Tetragonal In4P2SbAs from first principles

In4P2SbAs was built from In2PSb (P-4m2; itself made from InP by substitution) by making a 1 + 1 superlattice of Sb and As (001) planes.

VASP relaxed the cell in PBE, with PBE PAW potentials (P, As, In_d, Sb), a 450 eV cutoff, Gaussian smearing of 0.02 eV. That geometry also served for the hybrid HSE06 (VASP). A copy was also relaxed with the machine-learned potential PET-OMat-S.

Computing times, on virtual CPUs of a shared server
Method | k-points | One run
PBE (VASP) | 6×6×2 | 86 s on 1 CPU
rSCAN (VASP) | 6×6×2 | 3 min on 2 CPUs
HSE06 (VASP) | 3×3×1 | 2.6 min on 1 CPU
PET-OMat-S | n/a | under 1 s on 1 CPU
One run is the wall time to compute the 8-atom cell from scratch, at fixed geometry with those k-points, plus any analysis of its bands, orbitals and charges, which differs between methods.

The formation energy's elemental references include orthorhombic P.

The crystal is tetragonal (P-4m2). Its primitive cell in POSCAR format:
In4P2SbAs
1.0
4.3738 0 0
0 4.3738 0
0 0 12.3755
P In As Sb
2 4 1 1
Direct
0 0 0.009
0 0 0.491
0.5 0 0.3745
0.5 0 0.8926
0 0.5 0.1255
0 0.5 0.6074
0.5 0.5 0.25
0.5 0.5 0.75

At 0 K, PBE finds no imaginary vibration at the zone centre.

Band gap (eV): PBE gives 0.00, HSE06 gives 0.39
Formation energy (eV/atom): PBE gives −0.174, PET-OMat-S gives −0.172
Volume per atom (Å³): PBE gives 29.59, PET-OMat-S gives 29.62
Bulk modulus (GPa): PBE gives 49, PET-OMat-S gives 48

It has no band gap in PBE.